Relaxed structures: Zr7C3N4

In Zr7C3N4, one N atom in 12 (site 1 of 2) was replaced by B, P or S. All runs used one cell of 42 atoms, in which the atoms and the lattice relaxed.

Zr7C3N4 (C2/m), relaxed in r2SCAN:
{"group": "C2/m", "cell": {"a": 5.688, "b": 3.285, "c": 18.841, "beta": 95.82}, "sites": [["C", "2d", 0, 0.5, 0.5], ["C", "4i", 0.0712, 0, 0.2136], ["N", "4i", 0.1438, 0.5, 0.9316], ["N", "4i", 0.2144, 0, 0.6434], ["Zr", "2a", 0, 0, 0], ["Zr", "4i", 0.072, 0.5, 0.7164], ["Zr", "4i", 0.1428, 0, 0.4291], ["Zr", "4i", 0.214, 0.5, 0.1425]]}

Zr7C3N4 (C2/m), relaxed in PBEsol:
{"group": "C2/m", "cell": {"a": 5.644, "b": 3.26, "c": 18.682, "beta": 95.84}, "sites": [["C", "2d", 0, 0.5, 0.5], ["C", "4i", 0.0712, 0, 0.2136], ["N", "4i", 0.1436, 0.5, 0.9312], ["N", "4i", 0.2144, 0, 0.6434], ["Zr", "2a", 0, 0, 0], ["Zr", "4i", 0.0718, 0.5, 0.7161], ["Zr", "4i", 0.1427, 0, 0.4288], ["Zr", "4i", 0.2139, 0.5, 0.1422]]}

Zr7C3N4 (C2/m), relaxed in HSE06:
{"group": "C2/m", "cell": {"a": 5.661, "b": 3.268, "c": 18.746, "beta": 95.81}, "sites": [["C", "2d", 0, 0.5, 0.5], ["C", "4i", 0.0712, 0, 0.2136], ["N", "4i", 0.1438, 0.5, 0.9316], ["N", "4i", 0.2144, 0, 0.6434], ["Zr", "2a", 0, 0, 0], ["Zr", "4i", 0.072, 0.5, 0.7165], ["Zr", "4i", 0.1429, 0, 0.4291], ["Zr", "4i", 0.214, 0.5, 0.1424]]}

B substituting for N (site 1 of 2) in Zr7C3N4 (C2/m), 1 in 12, relaxed in r2SCAN:
42
Lattice="4.9415 -2.853 0.0003 0.0002 -5.7055 0.0001 1.6464 -0.9506 -18.8041" pbc="T T T"
Zr 4.937 -6.654 -18.782
Zr 3.297 -3.802 -18.783
Zr 1.647 -0.954 -18.783
N 1.648 -4.755 -17.519
N 4.94 -4.753 -17.515
N 3.292 -1.901 -17.516
Zr 3.297 -5.707 -16.119
Zr 4.938 -2.855 -16.12
Zr 1.647 -2.848 -16.12
C 4.94 -6.656 -14.791
C 3.294 -3.803 -14.79
C 1.647 -0.951 -14.79
Zr 1.647 -4.754 -13.484
Zr 4.941 -4.754 -13.482
Zr 3.293 -1.902 -13.482
N 4.941 -8.552 -12.112
N 3.298 -5.708 -12.112
N 1.642 -2.855 -12.112
Zr 4.942 -6.657 -10.743
Zr 3.295 -3.804 -10.745
Zr 1.647 -0.951 -10.746
C 3.296 -7.606 -9.447
C 1.645 -4.753 -9.449
C 4.941 -4.756 -9.447
Zr 3.271 -5.692 -8.067
Zr 4.941 -2.879 -8.068
Zr 1.669 -2.839 -8.068
B 4.941 -6.656 -6.71
N 3.295 -3.804 -6.706
N 1.647 -0.951 -6.706
Zr 1.671 -4.768 -5.34
Zr 4.942 -4.728 -5.34
Zr 3.271 -1.916 -5.34
C 4.942 -8.556 -3.969
C 3.297 -5.707 -3.968
C 1.645 -2.854 -3.97
Zr 4.941 -6.657 -2.676
Zr 3.294 -3.804 -2.675
Zr 1.647 -0.951 -2.675
N 3.298 -7.605 -1.271
N 1.645 -4.753 -1.272
N 4.941 -4.759 -1.271

B substituting for N (site 1 of 2) in Zr7C3N4 (C2/m), 1 in 12, relaxed in PBEsol:
42
Lattice="4.9032 -2.8308 0.0005 0.0008 -5.6603 0.0002 1.633 -0.9428 -18.6421" pbc="T T T"
Zr 4.899 -6.602 -18.621
Zr 3.27 -3.772 -18.622
Zr 1.633 -0.946 -18.622
N 1.635 -4.717 -17.358
N 4.902 -4.715 -17.356
N 3.266 -1.887 -17.356
Zr 3.27 -5.661 -15.989
Zr 1.634 -2.827 -15.99
Zr 4.9 -2.832 -15.99
C 4.901 -6.603 -14.664
C 3.268 -3.773 -14.662
C 1.633 -0.944 -14.663
Zr 1.634 -4.716 -13.363
Zr 4.902 -4.716 -13.361
Zr 3.267 -1.887 -13.361
N 4.903 -8.485 -12.007
N 3.272 -5.662 -12.008
N 1.629 -2.833 -12.008
Zr 4.903 -6.604 -10.657
Zr 3.268 -3.774 -10.662
Zr 1.634 -0.943 -10.662
C 3.271 -7.546 -9.36
C 1.631 -4.715 -9.363
C 4.903 -4.72 -9.36
Zr 3.238 -5.643 -8
Zr 4.901 -2.865 -8.001
Zr 1.663 -2.812 -8.001
B 4.903 -6.604 -6.651
N 3.269 -3.774 -6.648
N 1.634 -0.943 -6.649
Zr 1.666 -4.735 -5.291
Zr 4.904 -4.683 -5.29
Zr 3.239 -1.905 -5.29
C 4.904 -8.488 -3.94
C 3.273 -5.663 -3.939
C 1.632 -2.832 -3.941
Zr 4.904 -6.605 -2.644
Zr 3.269 -3.775 -2.64
Zr 1.635 -0.943 -2.641
N 3.273 -7.545 -1.268
N 1.633 -4.716 -1.268
N 4.903 -4.722 -1.268

B substituting for N (site 1 of 2) in Zr7C3N4 (C2/m), 1 in 12, relaxed in HSE06:
42
Lattice="4.9174 -2.839 0.0001 -0.0001 -5.6782 0.0001 1.6388 -0.9461 -18.7123" pbc="T T T"
Zr 4.909 -6.62 -18.689
Zr 3.284 -3.782 -18.69
Zr 1.639 -0.953 -18.69
N 1.641 -4.733 -17.435
N 4.916 -4.73 -17.429
N 3.276 -1.892 -17.429
Zr 3.283 -5.681 -16.042
Zr 1.64 -2.831 -16.043
Zr 4.911 -2.843 -16.043
C 4.915 -6.623 -14.719
C 3.279 -3.785 -14.717
C 1.639 -0.947 -14.717
Zr 1.639 -4.732 -13.421
Zr 4.917 -4.73 -13.417
Zr 3.277 -1.893 -13.417
N 4.916 -8.511 -12.054
N 3.283 -5.681 -12.053
N 1.634 -2.841 -12.054
Zr 4.918 -6.625 -10.692
Zr 3.279 -3.786 -10.693
Zr 1.64 -0.947 -10.693
C 3.28 -7.57 -9.402
C 1.637 -4.731 -9.404
C 4.917 -4.734 -9.402
Zr 3.256 -5.665 -8.028
Zr 4.917 -2.865 -8.028
Zr 1.662 -2.826 -8.028
B 4.917 -6.624 -6.677
N 3.279 -3.785 -6.673
N 1.639 -0.947 -6.673
Zr 1.662 -4.745 -5.314
Zr 4.917 -4.705 -5.314
Zr 3.255 -1.906 -5.314
C 1.637 -2.84 -3.95
C 4.917 -8.515 -3.95
C 3.28 -5.679 -3.949
Zr 1.639 -6.624 -2.663
Zr 4.917 -6.624 -2.659
Zr 3.277 -3.786 -2.663
N 3.282 -7.569 -1.265
N 1.636 -4.73 -1.266
N 4.918 -4.736 -1.265

P substituting for N (site 1 of 2) in Zr7C3N4 (C2/m), 1 in 12, relaxed in r2SCAN:
42
Lattice="4.9625 -2.8651 -0.0015 -0.0007 -5.7314 -0.0008 1.6585 -0.9575 -18.9018" pbc="T T T"
Zr 1.657 -6.684 -18.865
Zr 4.971 -6.691 -18.867
Zr 3.308 -3.825 -18.865
N 1.658 -4.778 -17.594
N 4.967 -4.779 -17.598
N 3.313 -1.912 -17.598
Zr 4.967 -8.597 -16.211
Zr 3.309 -5.732 -16.211
Zr 1.657 -2.869 -16.21
C 4.966 -6.688 -14.884
C 3.311 -3.822 -14.882
C 1.657 -0.957 -14.881
Zr 3.313 -7.643 -13.578
Zr 1.656 -4.777 -13.577
Zr 4.966 -4.779 -13.578
N 3.309 -5.731 -12.214
N 1.66 -2.865 -12.213
N 4.965 -2.871 -12.214
Zr 4.963 -6.687 -10.85
Zr 3.31 -3.821 -10.864
Zr 1.656 -0.956 -10.863
C 3.323 -7.635 -9.54
C 1.642 -4.769 -9.539
C 4.965 -4.792 -9.54
Zr 3.219 -5.68 -8.209
Zr 4.965 -2.972 -8.209
Zr 1.748 -2.814 -8.208
P 4.964 -6.687 -6.74
N 3.31 -3.821 -6.743
N 1.655 -0.956 -6.742
Zr 1.745 -4.829 -5.263
Zr 4.963 -4.671 -5.264
Zr 3.218 -1.963 -5.264
C 4.962 -8.58 -3.951
C 3.324 -5.74 -3.95
C 1.64 -2.874 -3.949
Zr 4.964 -6.687 -2.641
Zr 3.31 -3.821 -2.623
Zr 1.656 -0.956 -2.623
N 1.656 -4.777 -1.239
N 4.962 -4.772 -1.24
N 3.306 -1.912 -1.239

P substituting for N (site 1 of 2) in Zr7C3N4 (C2/m), 1 in 12, relaxed in PBEsol:
42
Lattice="4.9237 -2.8427 -0.0015 -0.0006 -5.6865 -0.0007 1.6454 -0.95 -18.7362" pbc="T T T"
Zr 1.644 -6.633 -18.7
Zr 4.931 -6.638 -18.702
Zr 3.283 -3.794 -18.7
N 3.287 -7.583 -17.435
N 1.645 -4.741 -17.432
N 4.927 -4.741 -17.435
Zr 4.927 -8.53 -16.076
Zr 3.284 -5.687 -16.075
Zr 1.644 -2.846 -16.074
C 4.927 -6.636 -14.754
C 3.286 -3.793 -14.752
C 1.645 -0.949 -14.751
Zr 3.286 -7.583 -13.453
Zr 1.644 -4.74 -13.452
Zr 4.927 -4.741 -13.453
N 3.283 -5.687 -12.107
N 1.646 -2.843 -12.106
N 4.926 -2.847 -12.107
Zr 4.925 -6.634 -10.765
Zr 3.284 -3.791 -10.775
Zr 1.643 -0.949 -10.774
C 3.3 -7.574 -9.454
C 4.926 -4.758 -9.454
C 1.627 -4.731 -9.453
Zr 3.193 -5.635 -8.135
Zr 4.927 -2.95 -8.134
Zr 1.736 -2.792 -8.133
P 4.925 -6.635 -6.681
N 3.284 -3.791 -6.683
N 1.642 -0.948 -6.683
Zr 1.733 -4.792 -5.221
Zr 4.924 -4.633 -5.222
Zr 3.191 -1.948 -5.221
C 4.924 -8.51 -3.918
C 3.3 -5.696 -3.918
C 1.625 -2.853 -3.917
Zr 4.925 -6.635 -2.606
Zr 3.284 -3.791 -2.593
Zr 1.642 -0.949 -2.592
N 1.643 -4.74 -1.238
N 4.923 -4.735 -1.238
N 3.28 -1.897 -1.238

P substituting for N (site 1 of 2) in Zr7C3N4 (C2/m), 1 in 12, relaxed in HSE06:
42
Lattice="4.9386 -2.8513 -0.0015 -0.0003 -5.703 -0.0007 1.6503 -0.9528 -18.8077" pbc="T T T"
Zr 1.65 -6.651 -18.771
Zr 4.947 -6.658 -18.773
Zr 3.292 -3.806 -18.771
N 1.65 -4.755 -17.506
N 4.943 -4.755 -17.511
N 3.297 -1.903 -17.51
Zr 4.944 -8.555 -16.133
Zr 3.293 -5.703 -16.132
Zr 1.649 -2.856 -16.131
C 4.942 -6.655 -14.809
C 3.295 -3.803 -14.807
C 1.649 -0.952 -14.806
Zr 3.297 -7.605 -13.512
Zr 1.648 -4.754 -13.51
Zr 4.942 -4.756 -13.512
N 3.293 -5.703 -12.154
N 1.652 -2.85 -12.153
N 4.94 -2.857 -12.154
Zr 4.94 -6.654 -10.798
Zr 3.294 -3.802 -10.809
Zr 1.648 -0.952 -10.808
C 3.308 -7.598 -9.491
C 4.941 -4.769 -9.491
C 1.634 -4.746 -9.49
Zr 3.204 -5.652 -8.168
Zr 4.941 -2.957 -8.168
Zr 1.739 -2.8 -8.167
P 4.94 -6.654 -6.706
N 3.294 -3.802 -6.708
N 1.647 -0.952 -6.708
Zr 1.737 -4.805 -5.235
Zr 4.939 -4.648 -5.237
Zr 3.203 -1.953 -5.236
C 4.939 -8.538 -3.933
C 3.308 -5.712 -3.933
C 1.632 -2.86 -3.932
Zr 4.94 -6.654 -2.625
Zr 3.294 -3.802 -2.609
Zr 1.647 -0.951 -2.608
N 1.649 -4.754 -1.233
N 4.939 -4.749 -1.234
N 3.29 -1.903 -1.233

S substituting for N (site 1 of 2) in Zr7C3N4 (C2/m), 1 in 12, relaxed in r2SCAN:
42
Lattice="4.9608 -2.8641 0.0001 0.0011 -5.7264 0 1.6533 -0.9546 -18.8969" pbc="T T T"
Zr 1.654 -6.674 -18.865
Zr 4.968 -6.685 -18.865
Zr 3.301 -3.821 -18.865
N 1.654 -4.772 -17.588
N 4.961 -4.773 -17.595
N 3.307 -1.91 -17.595
Zr 4.964 -8.589 -16.206
Zr 3.306 -5.726 -16.206
Zr 1.654 -2.866 -16.206
C 4.961 -6.681 -14.877
C 3.308 -3.818 -14.877
C 1.654 -0.956 -14.877
Zr 3.312 -7.635 -13.572
Zr 1.652 -4.771 -13.571
Zr 4.962 -4.776 -13.572
N 3.301 -5.723 -12.211
N 1.661 -2.859 -12.212
N 4.961 -2.872 -12.212
Zr 3.306 -3.818 -10.863
Zr 1.652 -0.954 -10.863
Zr 4.961 -6.681 -10.83
C 3.325 -7.626 -9.524
C 1.637 -4.763 -9.525
C 4.961 -4.792 -9.524
Zr 3.195 -5.662 -8.224
Zr 4.962 -2.995 -8.223
Zr 1.768 -2.799 -8.223
S 4.961 -6.682 -6.737
N 3.307 -3.818 -6.737
N 1.653 -0.954 -6.737
Zr 1.764 -4.836 -5.24
Zr 4.96 -4.645 -5.242
Zr 3.196 -1.973 -5.242
C 4.962 -8.568 -3.959
C 3.327 -5.738 -3.959
C 1.634 -2.875 -3.96
Zr 4.961 -6.681 -2.653
Zr 3.308 -3.818 -2.616
Zr 1.654 -0.955 -2.616
N 1.656 -4.773 -1.236
N 4.961 -4.77 -1.236
N 3.304 -1.911 -1.236

S substituting for N (site 1 of 2) in Zr7C3N4 (C2/m), 1 in 12, relaxed in PBEsol:
42
Lattice="4.9218 -2.8416 -0.0007 0.0005 -5.6823 -0.0004 1.6426 -0.9484 -18.7255" pbc="T T T"
Zr 1.642 -6.625 -18.695
Zr 4.929 -6.634 -18.696
Zr 3.278 -3.792 -18.695
N 1.643 -4.737 -17.421
N 4.924 -4.737 -17.427
N 3.284 -1.896 -17.426
Zr 4.926 -8.524 -16.066
Zr 3.282 -5.683 -16.066
Zr 1.642 -2.844 -16.065
C 4.924 -6.631 -14.743
C 3.284 -3.789 -14.743
C 1.642 -0.949 -14.743
Zr 3.287 -7.577 -13.442
Zr 1.641 -4.736 -13.441
Zr 4.925 -4.74 -13.442
N 3.278 -5.68 -12.1
N 1.648 -2.838 -12.099
N 4.923 -2.85 -12.1
Zr 3.281 -3.789 -10.768
Zr 1.641 -0.947 -10.768
Zr 4.923 -6.63 -10.744
C 3.301 -7.567 -9.437
C 4.923 -4.757 -9.437
C 1.624 -4.726 -9.437
Zr 3.176 -5.621 -8.142
Zr 4.924 -2.966 -8.141
Zr 1.749 -2.781 -8.141
S 4.923 -6.63 -6.677
N 3.282 -3.789 -6.677
N 1.641 -0.948 -6.677
Zr 1.746 -4.796 -5.203
Zr 4.921 -4.614 -5.205
Zr 3.175 -1.955 -5.204
C 4.922 -8.5 -3.926
C 3.302 -5.695 -3.925
C 1.621 -2.853 -3.925
Zr 4.923 -6.63 -2.618
Zr 3.282 -3.789 -2.588
Zr 1.641 -0.948 -2.588
N 1.643 -4.736 -1.235
N 4.922 -4.732 -1.236
N 3.278 -1.896 -1.236

S substituting for N (site 1 of 2) in Zr7C3N4 (C2/m), 1 in 12, relaxed in HSE06:
42
Lattice="4.9369 -2.8503 0.0005 0.0016 -5.6979 0.0002 1.6442 -0.9493 -18.7986" pbc="T T T"
Zr 4.943 -6.652 -18.768
Zr 1.645 -6.64 -18.768
Zr 3.284 -3.802 -18.768
N 1.645 -4.748 -17.496
N 4.937 -4.749 -17.504
N 3.29 -1.9 -17.504
Zr 4.939 -8.546 -16.123
Zr 3.29 -5.697 -16.123
Zr 1.645 -2.851 -16.124
C 4.936 -6.648 -14.798
C 3.292 -3.798 -14.799
C 1.644 -0.951 -14.799
Zr 3.295 -7.597 -13.501
Zr 4.937 -4.752 -13.501
Zr 1.643 -4.747 -13.501
N 3.285 -5.695 -12.147
N 4.936 -2.858 -12.148
N 1.652 -2.845 -12.148
Zr 4.938 -6.649 -10.775
Zr 3.29 -3.799 -10.804
Zr 1.644 -0.949 -10.804
C 3.309 -7.588 -9.473
C 4.937 -4.768 -9.473
C 1.629 -4.739 -9.474
Zr 3.18 -5.634 -8.179
Zr 4.937 -2.979 -8.178
Zr 1.758 -2.786 -8.179
S 4.937 -6.649 -6.701
N 3.291 -3.799 -6.701
N 1.645 -0.949 -6.702
Zr 1.755 -4.811 -5.213
Zr 4.936 -4.623 -5.214
Zr 3.181 -1.962 -5.214
C 4.938 -8.525 -3.94
C 3.311 -5.71 -3.94
C 1.626 -2.86 -3.941
Zr 4.937 -6.648 -2.636
Zr 3.292 -3.799 -2.601
Zr 1.646 -0.95 -2.601
N 1.647 -4.749 -1.23
N 4.937 -4.747 -1.23
N 3.289 -1.901 -1.23
